Relaxed structures: Ga8Te5Se3

The Se and Te atoms of Ga8Te5Se3 were arranged in different patterns on the sites that they share. All patterns used one cell of 16 atoms with 8 of these sites, and the atoms and the lattice relaxed.

Ga8Te5Se3 (Pm), Pm order with 36% unlike pairs, relaxed in rev-vdW-DF2 (VASP):
{"group": "Pm", "cell": {"a": 6.91, "b": 3.996, "c": 16.612, "beta": 90.0}, "sites": [["Ga", "1a", 0.1703, 0, 0.3242], ["Ga", "1a", 0.1752, 0, 0.1765], ["Ga", "1a", 0.834, 0, 0.6706], ["Ga", "1a", 0.8344, 0, 0.8183], ["Ga", "1b", 0.3327, 0.5, 0.8178], ["Ga", "1b", 0.3333, 0.5, 0.6702], ["Ga", "1b", 0.6563, 0.5, 0.1774], ["Ga", "1b", 0.6635, 0.5, 0.3244], ["Se", "1a", 0.167, 0, 0.6044], ["Se", "1b", 0.3332, 0.5, 0.1087], ["Se", "1b", 0.6672, 0.5, 0.6048], ["Te", "1a", 0.168, 0, 0.8983], ["Te", "1a", 0.8319, 0, 0.0987], ["Te", "1a", 0.8343, 0, 0.4025], ["Te", "1b", 0.3323, 0.5, 0.4057], ["Te", "1b", 0.6661, 0.5, 0.8975]]}

Ga8Te5Se3 (Pm), Pm order with 36% unlike pairs, relaxed in r2SCAN+D3(BJ) (VASP):
{"group": "Pm", "cell": {"a": 6.847, "b": 3.958, "c": 16.668, "beta": 90.04}, "sites": [["Ga", "1a", 0.1714, 0, 0.6764], ["Ga", "1a", 0.178, 0, 0.8221], ["Ga", "1a", 0.8314, 0, 0.3285], ["Ga", "1a", 0.8316, 0, 0.1828], ["Ga", "1b", 0.3308, 0.5, 0.1835], ["Ga", "1b", 0.3311, 0.5, 0.3291], ["Ga", "1b", 0.6595, 0.5, 0.8218], ["Ga", "1b", 0.6657, 0.5, 0.6767], ["Se", "1a", 0.1646, 0, 0.3931], ["Se", "1b", 0.336, 0.5, 0.8881], ["Se", "1b", 0.6652, 0.5, 0.3928], ["Te", "1a", 0.1656, 0, 0.1047], ["Te", "1a", 0.8354, 0, 0.8988], ["Te", "1a", 0.8356, 0, 0.5997], ["Te", "1b", 0.3344, 0.5, 0.5969], ["Te", "1b", 0.6637, 0.5, 0.105]]}

Ga8Te5Se3 (Pm), Pm order with 53% unlike pairs, relaxed in HSE06+D3 (VASP):
{"group": "Pm", "cell": {"a": 6.832, "b": 3.962, "c": 16.903, "beta": 90.74}, "sites": [["Ga", "1a", 0.1465, 0, 0.1748], ["Ga", "1a", 0.1583, 0, 0.3192], ["Ga", "1a", 0.8353, 0, 0.6796], ["Ga", "1a", 0.8516, 0, 0.8244], ["Ga", "1b", 0.3409, 0.5, 0.8242], ["Ga", "1b", 0.3486, 0.5, 0.6795], ["Ga", "1b", 0.6629, 0.5, 0.1744], ["Ga", "1b", 0.6637, 0.5, 0.3191], ["Se", "1a", 0.1807, 0, 0.8868], ["Se", "1a", 0.8199, 0, 0.1104], ["Se", "1b", 0.6727, 0.5, 0.6161], ["Te", "1a", 0.1737, 0, 0.6025], ["Te", "1a", 0.8284, 0, 0.3978], ["Te", "1b", 0.3181, 0.5, 0.0983], ["Te", "1b", 0.3306, 0.5, 0.3951], ["Te", "1b", 0.6834, 0.5, 0.9019]]}

Ga8Te5Se3 (Pm), Pm order with 53% unlike pairs, relaxed in rev-vdW-DF2 (VASP):
{"group": "Pm", "cell": {"a": 6.888, "b": 3.996, "c": 16.69, "beta": 90.77}, "sites": [["Ga", "1a", 0.1459, 0, 0.1741], ["Ga", "1a", 0.1571, 0, 0.3205], ["Ga", "1a", 0.8359, 0, 0.6782], ["Ga", "1a", 0.8517, 0, 0.8252], ["Ga", "1b", 0.3422, 0.5, 0.8258], ["Ga", "1b", 0.3497, 0.5, 0.6789], ["Ga", "1b", 0.6619, 0.5, 0.1729], ["Ga", "1b", 0.6633, 0.5, 0.3198], ["Se", "1a", 0.1808, 0, 0.8906], ["Se", "1a", 0.8196, 0, 0.1065], ["Se", "1b", 0.6728, 0.5, 0.612], ["Te", "1a", 0.175, 0, 0.5994], ["Te", "1a", 0.827, 0, 0.4015], ["Te", "1b", 0.3163, 0.5, 0.0947], ["Te", "1b", 0.3306, 0.5, 0.3985], ["Te", "1b", 0.6853, 0.5, 0.9057]]}

Ga8Te5Se3 (Pm), Pm order with 53% unlike pairs, relaxed in r2SCAN+D3(BJ) (VASP):
{"group": "Pm", "cell": {"a": 6.829, "b": 3.959, "c": 16.734, "beta": 90.74}, "sites": [["Ga", "1a", 0.1479, 0, 0.1743], ["Ga", "1a", 0.1589, 0, 0.319], ["Ga", "1a", 0.8344, 0, 0.6793], ["Ga", "1a", 0.8502, 0, 0.8244], ["Ga", "1b", 0.3405, 0.5, 0.8253], ["Ga", "1b", 0.3484, 0.5, 0.6803], ["Ga", "1b", 0.6634, 0.5, 0.1737], ["Ga", "1b", 0.6639, 0.5, 0.3188], ["Se", "1a", 0.1791, 0, 0.8883], ["Se", "1a", 0.8211, 0, 0.109], ["Se", "1b", 0.6715, 0.5, 0.615], ["Te", "1a", 0.1738, 0, 0.6022], ["Te", "1a", 0.8287, 0, 0.3985], ["Te", "1b", 0.3186, 0.5, 0.0966], ["Te", "1b", 0.3313, 0.5, 0.3959], ["Te", "1b", 0.6836, 0.5, 0.9035]]}

Ga8Te5Se3 (Pm), Pm order with 47% unlike pairs, relaxed in rev-vdW-DF2 (VASP):
{"group": "Pm", "cell": {"a": 6.899, "b": 3.994, "c": 16.694, "beta": 90.69}, "sites": [["Ga", "1a", 0.1633, 0, 0.8255], ["Ga", "1a", 0.1659, 0, 0.6791], ["Ga", "1a", 0.8164, 0, 0.1752], ["Ga", "1a", 0.8208, 0, 0.3226], ["Ga", "1b", 0.3395, 0.5, 0.1752], ["Ga", "1b", 0.3436, 0.5, 0.3216], ["Ga", "1b", 0.6749, 0.5, 0.6794], ["Ga", "1b", 0.6836, 0.5, 0.8262], ["Se", "1a", 0.8422, 0, 0.8939], ["Se", "1b", 0.6603, 0.5, 0.1067], ["Se", "1b", 0.6675, 0.5, 0.3909], ["Te", "1a", 0.1579, 0, 0.0985], ["Te", "1a", 0.1679, 0, 0.3989], ["Te", "1a", 0.8325, 0, 0.5973], ["Te", "1b", 0.3362, 0.5, 0.6017], ["Te", "1b", 0.3426, 0.5, 0.9033]]}

Ga8Te5Se3 (Pm), Pm order with 47% unlike pairs, relaxed in r2SCAN+D3(BJ) (VASP):
{"group": "Pm", "cell": {"a": 6.837, "b": 3.957, "c": 16.74, "beta": 90.63}, "sites": [["Ga", "1a", 0.1631, 0, 0.8251], ["Ga", "1a", 0.168, 0, 0.6806], ["Ga", "1a", 0.8156, 0, 0.1757], ["Ga", "1a", 0.8201, 0, 0.3213], ["Ga", "1b", 0.3387, 0.5, 0.1756], ["Ga", "1b", 0.3422, 0.5, 0.3202], ["Ga", "1b", 0.6767, 0.5, 0.6806], ["Ga", "1b", 0.6836, 0.5, 0.8256], ["Se", "1a", 0.8418, 0, 0.8916], ["Se", "1b", 0.6598, 0.5, 0.109], ["Se", "1b", 0.6663, 0.5, 0.3876], ["Te", "1a", 0.1573, 0, 0.1004], ["Te", "1a", 0.1667, 0, 0.3962], ["Te", "1a", 0.8349, 0, 0.6003], ["Te", "1b", 0.3379, 0.5, 0.6045], ["Te", "1b", 0.3426, 0.5, 0.9014]]}

Ga8Te5Se3 (Pm), Pm order with 19% unlike pairs, relaxed in HSE06+D3 (VASP):
{"group": "Pm", "cell": {"a": 6.849, "b": 3.962, "c": 16.863, "beta": 90.01}, "sites": [["Ga", "1a", 0.1602, 0, 0.3292], ["Ga", "1a", 0.1675, 0, 0.1846], ["Ga", "1a", 0.8319, 0, 0.6693], ["Ga", "1a", 0.832, 0, 0.8144], ["Ga", "1b", 0.3326, 0.5, 0.8144], ["Ga", "1b", 0.3327, 0.5, 0.6693], ["Ga", "1b", 0.6728, 0.5, 0.1844], ["Ga", "1b", 0.6776, 0.5, 0.3295], ["Se", "1a", 0.1654, 0, 0.6065], ["Se", "1a", 0.836, 0, 0.3938], ["Se", "1b", 0.6663, 0.5, 0.606], ["Te", "1a", 0.166, 0, 0.8916], ["Te", "1a", 0.8358, 0, 0.1057], ["Te", "1b", 0.3354, 0.5, 0.4052], ["Te", "1b", 0.337, 0.5, 0.1083], ["Te", "1b", 0.666, 0.5, 0.8919]]}

Ga8Te5Se3 (Pm), Pm order with 19% unlike pairs, relaxed in rev-vdW-DF2 (VASP):
{"group": "Pm", "cell": {"a": 6.908, "b": 3.995, "c": 16.609, "beta": 90.01}, "sites": [["Ga", "1a", 0.1573, 0, 0.6696], ["Ga", "1a", 0.1643, 0, 0.8166], ["Ga", "1a", 0.8344, 0, 0.3322], ["Ga", "1a", 0.8344, 0, 0.1845], ["Ga", "1b", 0.3354, 0.5, 0.1845], ["Ga", "1b", 0.3357, 0.5, 0.3322], ["Ga", "1b", 0.6708, 0.5, 0.8165], ["Ga", "1b", 0.6752, 0.5, 0.6688], ["Se", "1a", 0.1679, 0, 0.3974], ["Se", "1a", 0.8338, 0, 0.6016], ["Se", "1b", 0.6691, 0.5, 0.3984], ["Te", "1a", 0.1683, 0, 0.1046], ["Te", "1a", 0.8331, 0, 0.8984], ["Te", "1b", 0.3324, 0.5, 0.5911], ["Te", "1b", 0.3349, 0.5, 0.8953], ["Te", "1b", 0.6684, 0.5, 0.1043]]}

Ga8Te5Se3 (Pm), Pm order with 19% unlike pairs, relaxed in r2SCAN+D3(BJ) (VASP):
{"group": "Pm", "cell": {"a": 6.846, "b": 3.956, "c": 16.654, "beta": 90.01}, "sites": [["Ga", "1a", 0.16, 0, 0.3299], ["Ga", "1a", 0.1682, 0, 0.1847], ["Ga", "1a", 0.8313, 0, 0.6685], ["Ga", "1a", 0.8314, 0, 0.8143], ["Ga", "1b", 0.3317, 0.5, 0.8141], ["Ga", "1b", 0.3318, 0.5, 0.6683], ["Ga", "1b", 0.6744, 0.5, 0.1847], ["Ga", "1b", 0.6785, 0.5, 0.3305], ["Se", "1a", 0.1644, 0, 0.6046], ["Se", "1a", 0.8367, 0, 0.3961], ["Se", "1b", 0.6657, 0.5, 0.6041], ["Te", "1a", 0.1653, 0, 0.8926], ["Te", "1a", 0.8369, 0, 0.1046], ["Te", "1b", 0.3358, 0.5, 0.4068], ["Te", "1b", 0.3384, 0.5, 0.1076], ["Te", "1b", 0.665, 0.5, 0.8928]]}
